Computed properties of Cs2Ge2Cl3Br3 (P-4m2)

This crystal was built from Cs2Pb2Cl3Br3 (P-4m2; itself made from CsPbBr3 by substitution) by replacing Pb by Ge.

We optimised the atoms and lattice with plane-wave PBEsol in VASP, keeping the symmetry. We then ran the hybrid HSE06@PBE (GPAW) on the result. For comparison we relaxed it with the machine-learned potential PET-OMAD-S.

Computing times, on virtual CPUs of a shared server
Method | k-points | One run
PBEsol (VASP) | 5×5×3 | not given
HSE06@PBE (GPAW) | 3×3×2 | 1.9 min on 2 CPUs
PET-OMAD-S | n/a | under 1 s on 1 CPU
One run is the wall time to compute the 10-atom cell from scratch, at fixed geometry with those k-points, plus any analysis of its bands, orbitals and charges, which differs between methods.

A machine-learned potential finds that this structure, once disturbed, distorts and gains at least 33 meV per atom. The formation energy's elemental references include the Br2 molecule.

{"space_group": "P-4m2 (No. 115)", "abc_angstrom": [5.346, 5.346, 10.697], "angles": [90, 90, 90], "sites": [["Cl", "2g", 0.5, 0, 0.2425], ["Cl", "1b", 0.5, 0.5, 0], ["Br", "2g", 0, 0.5, 0.245], ["Br", "1c", 0.5, 0.5, 0.5], ["Cs", "1a", 0, 0, 0], ["Cs", "1d", 0, 0, 0.5], ["Ge", "2f", 0.5, 0.5, 0.2424]]}

Property | Method and value
Band gap (eV) | PBEsol gives 0.44, HSE06@PBE gives 0.97
Formation energy (eV/atom) | PBEsol gives −1.319, PET-OMAD-S gives −1.309
Volume per atom (Å³) | PBEsol gives 30.57, PET-OMAD-S gives 30.57
Harmonic-mean electron mass (m_e) | PBEsol gives 0.101
Harmonic-mean hole mass (m_e) | PBEsol gives 0.05

In PBEsol the gap is direct; the valence edge is mainly Ge s, Br p and Cl p; the conduction edge is mainly Ge p.

At 0 K, PET-OMAD-S finds it unstable, with imaginary vibration at the zone centre (down to 136i cm⁻¹).